Crystal record: PrMn3FeB (P6/mmm)

The starting structure is that of NdFeCo3B (P6/mmm), with Nd replaced by Pr, and Co replaced by Mn.

VASP relaxed the atoms and the lattice in PBE, with PBE PAW potentials (B, Mn_pv, Fe_pv, Pr_3), a 520 eV cutoff, Gaussian smearing of 0.1 eV and 6×6×4 k-points along the computed cell's own vectors. The spins are collinear and spin–orbit coupling is left out, so no moment has an orbital part. An atom's moment is the part within a sphere round it, so the atoms' moments needn't add up to the cell's. In a test, such moments on V to Ni lay typically 0.2 to 0.4 μB from measured ordered moments. In a test, a search of spin orders like the one below ended with antiparallel spins for three in four known antiferromagnets, and with parallel ones for seven in eight ferromagnets.

Computing times, on virtual CPUs of a shared server
Method | k-points | Work | Runs | Total CPU time
PBE (VASP) | 6×6×4 | 1 cell of 12 atoms, relaxed | 7 | 8.9 h
A total includes any relaxation, mostly from another method's geometry, and further runs for band edges, spin states, other properties or references, whose cells and meshes can differ.

The 4f electrons of Pr are frozen in the core, as in Pr³⁺, so no computed moment includes theirs. By Hund's rules the free ion has 3.2 μB, from spin and orbit together, and a crystal's field can lower that. The PBE formation energy is against the pure elements, each relaxed by the same method, and has no fitted corrections. In a test on known compounds, such values lay typically 0.05 eV per atom from measured enthalpies, and over 0.18 in one case of ten. It doesn't show whether the crystal is stable against other compounds.

The crystal is hexagonal (P6/mmm). Its 12-atom cell in POSCAR format:
PrMn3FeB
1.0
5.2314 0 0
-2.6157 4.5305 0
0 0 6.9952
B Mn Fe Pr
2 6 2 2
Direct
0.3333 0.6667 0.5
0.6667 0.3333 0.5
0.5 0 0.7168
0 0.5 0.7168
0.5 0.5 0.7168
0.5 0 0.2832
0 0.5 0.2832
0.5 0.5 0.2832
0.3333 0.6667 0
0.6667 0.3333 0
0 0 0
0 0 0.5

Spin moments in μB, without the 4f electrons of Pr, in the same order of atoms:
PBE: −0.15 −0.15 1.96 1.96 1.96 1.96 1.96 1.96 1.71 1.71 −0.16 −0.12

Property | Method and value
Net spin moment of the 12-atom cell, without the 4f electrons of Pr | PBE gives 14.49 μB
Formation energy | PBE gives 0.005 eV/atom
Volume | PBE gives 13.82 Å³ per atom

In PBE the state given has parallel spins, and no gap or one of under 0.1 eV. Its spins started with sizes of 4 μB on Mn and 3 μB on Fe. The crystal was first relaxed from a start with parallel spins, and two other patterns of signs were then tried at that geometry. The first state is the one given. The nearest other had antiparallel spins that cancel, and lay 28 meV per atom of Fe or Mn above it. An order that wasn't tried may lie lower. The relaxation kept the symmetry of the atoms and their starting spins. Any distortions of under 0.02 Å were then averaged out.